Relaxed structures: BiSb3Se2Te4

The amount of Mg in BiSb3Se2Te4 was varied, by putting it in place of one Sb atom (site 2 of 3) in cells of 30 and 20 atoms. In each cell the atoms and the lattice relaxed.

Mg substituting for Sb (site 2 of 3) in BiSb3Se2Te4 (R3m), 11.1% Mg, relaxed in PBE+D3(BJ) (VASP):
30
Lattice="-0.0003 7.2552 0.0087 6.2827 3.6273 0.0174 -2.1347 -1.2325 -19.5646" pbc="T T T"
Te -2.065 -1.192 -19.404
Te -0.039 2.314 -19.403
Te 1.984 6.064 -19.394
Mg -0.043 -0.025 -17.359
Sb 2.05 3.604 -17.435
Sb 4.146 7.228 -17.426
Se 2.012 1.162 -16.059
Se 4.177 4.785 -16.06
Se -0.05 4.853 -16.069
Te -0.011 2.395 -13.512
Te 4.19 2.419 -13.513
Te 2.068 6.048 -13.503
Bi -0.016 -0.009 -11.686
Bi 2.078 3.619 -11.695
Bi 4.172 7.245 -11.686
Se 2.081 1.202 -9.76
Se -0.023 4.809 -9.771
Se 4.153 4.83 -9.762
Sb -0.019 2.403 -8.017
Sb 4.173 2.41 -8.024
Sb 2.071 6.037 -8.008
Te -0.028 -0.016 -6.261
Te 2.068 3.611 -6.26
Te 4.161 7.241 -6.251
Te 0.006 4.832 -3.597
Te 4.187 4.844 -3.588
Te 2.103 1.214 -3.533
Sb -0.029 2.435 -1.82
Sb 4.222 2.438 -1.806
Sb 2.094 6.013 -1.811

Mg substituting for Sb (site 2 of 3) in BiSb3Se2Te4 (R3m), 16.7% Mg, spin-polarized, relaxed in PBE+D3(BJ) (VASP):
20
Lattice="2.0932 3.6256 -0.0001 2.0932 -3.6256 0 2.0944 1.2092 -38.7389" pbc="T T T"
Te 2.096 1.21 -38.51
Mg 4.187 2.418 -36.404
Se 4.187 0.001 -35.483
Te 2.092 1.208 -32.984
Bi 4.185 2.416 -31.182
Se 4.186 0 -29.183
Sb 2.093 1.209 -27.479
Te 4.187 2.417 -25.703
Te 4.187 0 -23.053
Sb 2.094 1.209 -21.298
Te 2.094 -1.208 -19.263
Sb 4.187 0.001 -17.282
Se 2.094 1.209 -15.796
Te 2.094 -1.208 -13.271
Bi 4.187 0 -11.438
Se 2.094 1.209 -9.545
Sb 2.094 -1.208 -7.752
Te 4.187 0.001 -6.008
Te 2.094 1.209 -3.461
Sb 2.094 -1.208 -1.664
